Relaxed structures: Sr2SiCN4

In Sr2SiCN4, one Si atom in 4 was replaced by B, Ga or Sb. All runs used one cell of 32 atoms, in which the atoms and the lattice relaxed.

Sr2SiCN4 (C2/m), relaxed in r2SCAN (VASP):
{"group": "C2/m", "cell": {"a": 11.316, "b": 4.014, "c": 6.721, "beta": 107.52}, "sites": [["C", "2b", 0, 0.5, 0], ["N", "4i", 0.1096, 0.5, 0.002], ["N", "4i", 0.1461, 0, 0.5445], ["Si", "2c", 0, 0, 0.5], ["Sr", "4i", 0.2372, 0, 0.238]]}

B substituting for Si in Sr2SiCN4 (C2/m), 1 in 4, spin-polarized, relaxed in r2SCAN (VASP):
{"group": "C2/m", "cell": {"a": 13.643, "b": 7.957, "c": 11.084, "beta": 104.89}, "sites": [["B", "2b", 0, 0.5, 0], ["C", "4e", 0.25, 0.25, 0], ["C", "4i", 0.2497, 0.5, 0.5032], ["N", "4i", 0.0262, 0.5, 0.1246], ["N", "4i", 0.0296, 0, 0.1481], ["N", "4i", 0.2455, 0.5, 0.3903], ["N", "4i", 0.246, 0, 0.384], ["N", "8j", 0.0194, 0.2563, 0.6476], ["N", "8j", 0.2364, 0.2463, 0.8856], ["Si", "2a", 0, 0, 0], ["Si", "4h", 0, 0.2605, 0.5], ["Sr", "4i", 0.1243, 0, 0.7562], ["Sr", "4i", 0.1262, 0.5, 0.7701], ["Sr", "8j", 0.1341, 0.2534, 0.2571]]}

B substituting for Si in Sr2SiCN4 (C2/m), 1 in 4, spin-polarized, relaxed in PBEsol (VASP):
{"group": "C2/m", "cell": {"a": 13.483, "b": 7.898, "c": 11.05, "beta": 105.03}, "sites": [["B", "2a", 0, 0, 0], ["C", "4e", 0.25, 0.25, 0], ["C", "4i", 0.2489, 0, 0.5042], ["N", "4i", 0.03, 0, 0.1257], ["N", "4i", 0.0308, 0.5, 0.1497], ["N", "4i", 0.2472, 0, 0.3913], ["N", "4i", 0.2491, 0.5, 0.3829], ["N", "8j", 0.0179, 0.243, 0.6488], ["N", "8j", 0.2346, 0.2546, 0.8846], ["Si", "2b", 0, 0.5, 0], ["Si", "4h", 0, 0.2362, 0.5], ["Sr", "4i", 0.1227, 0.5, 0.7548], ["Sr", "4i", 0.1233, 0, 0.7718], ["Sr", "8j", 0.1351, 0.2459, 0.256]]}

Ga substituting for Si in Sr2SiCN4 (C2/m), 1 in 4, spin-polarized, relaxed in r2SCAN (VASP):
{"group": "C2/m", "cell": {"a": 13.508, "b": 7.998, "c": 11.36, "beta": 106.64}, "sites": [["C", "4e", 0.25, 0.25, 0], ["C", "4i", 0.248, 0.5, 0.5005], ["Ga", "2a", 0, 0, 0], ["N", "4i", 0.0251, 0.5, 0.1456], ["N", "4i", 0.0269, 0, 0.1583], ["N", "4i", 0.2472, 0.5, 0.3913], ["N", "4i", 0.249, 0.5, 0.6095], ["N", "8j", 0.0214, 0.2527, 0.6451], ["N", "8j", 0.2446, 0.2484, 0.8894], ["Si", "2b", 0, 0.5, 0], ["Si", "4h", 0, 0.2545, 0.5], ["Sr", "4i", 0.1294, 0.5, 0.764], ["Sr", "4i", 0.1298, 0, 0.7582], ["Sr", "8j", 0.1331, 0.2506, 0.2643]]}

Ga substituting for Si in Sr2SiCN4 (C2/m), 1 in 4, spin-polarized, relaxed in PBEsol (VASP):
{"group": "C2/m", "cell": {"a": 13.302, "b": 7.955, "c": 11.346, "beta": 107.13}, "sites": [["C", "4e", 0.25, 0.25, 0], ["C", "4i", 0.2485, 0.5, 0.5], ["Ga", "2a", 0, 0, 0], ["N", "4i", 0.0252, 0.5, 0.147], ["N", "4i", 0.0295, 0, 0.1589], ["N", "4i", 0.2464, 0.5, 0.6085], ["N", "4i", 0.2497, 0, 0.6089], ["N", "8j", 0.0204, 0.2539, 0.6463], ["N", "8j", 0.2445, 0.2474, 0.8889], ["Si", "2b", 0, 0.5, 0], ["Si", "4h", 0, 0.2577, 0.5], ["Sr", "4i", 0.1266, 0, 0.7583], ["Sr", "4i", 0.1294, 0.5, 0.7644], ["Sr", "8j", 0.1337, 0.2508, 0.2634]]}

Sb substituting for Si in Sr2SiCN4 (C2/m), 1 in 4, spin-polarized, relaxed in r2SCAN (VASP):
32
Lattice="-3.312 3.1015 6.3702 -0.6342 -4.4929 6.3702 10.7623 3.7947 0.0839" pbc="T T T"
Sr 2.141 0.732 1.547
N 8.178 2.872 2.944
Sb 9.507 4.189 3.267
N 6.55 0.133 3.499
N 0.607 0.203 3.506
N 5.187 3.973 3.521
Sr 1.917 -1.488 4.854
Sr 6.65 2.322 4.902
Sr 0.79 2.434 4.947
C -2.609 1.185 6.326
N -1.441 1.601 6.348
N 3.584 -2.957 6.417
N 2.229 0.734 6.434
C 3.378 1.189 6.418
N 4.529 1.646 6.403
N 6.992 4.561 6.368
N 3.268 5.37 6.386
N -0.164 -2.231 6.452
N 8.261 0.752 6.472
C 9.432 1.162 6.494
Sr 0.079 0.007 7.922
Sr 6.002 0.002 7.873
Sr 4.906 3.835 7.966
N 1.611 -1.557 9.299
N 0.28 2.192 9.321
N 6.352 2.176 9.316
Si 3.075 -1.018 9.595
Si 7.887 2.492 9.637
Si 1.765 2.696 9.595
N -1.481 -0.586 9.875
Sr 4.765 1.659 11.268
C 1.454 0.511 12.772

Sb substituting for Si in Sr2SiCN4 (C2/m), 1 in 4, spin-polarized, relaxed in PBEsol (VASP):
32
Lattice="-3.3851 3.0569 6.1925 -0.7192 -4.504 6.1925 10.7772 3.8 -0.0634" pbc="T T T"
Sr 2.123 0.728 1.453
N 8.128 2.878 2.774
Sb 9.472 4.211 3.031
N 6.532 0.136 3.3
N 5.173 3.961 3.327
N 0.578 0.216 3.351
Sr 1.846 -1.494 4.667
Sr 6.603 2.308 4.672
Sr 0.762 2.415 4.776
N -1.509 1.546 6.027
C 8.092 4.938 6.049
N 4.451 1.635 6.082
N 6.928 4.527 6.112
N 3.501 -2.95 6.235
N -0.242 -2.251 6.206
C 9.371 1.139 6.205
C 3.304 1.17 6.176
N 2.158 0.704 6.27
N 8.2 0.719 6.291
Sr 5.886 -0.029 7.541
Sr -0.024 -0.03 7.651
Sr 4.827 3.807 7.65
N 1.481 -1.592 8.99
N 0.155 2.138 9.018
N 6.234 2.13 8.956
Si 7.804 2.397 9.223
Si 2.954 -1.031 9.255
Si 1.663 2.632 9.255
N -1.582 -0.626 9.554
Sr 4.647 1.617 10.859
N 2.486 0.82 12.24
C 1.302 0.464 12.334
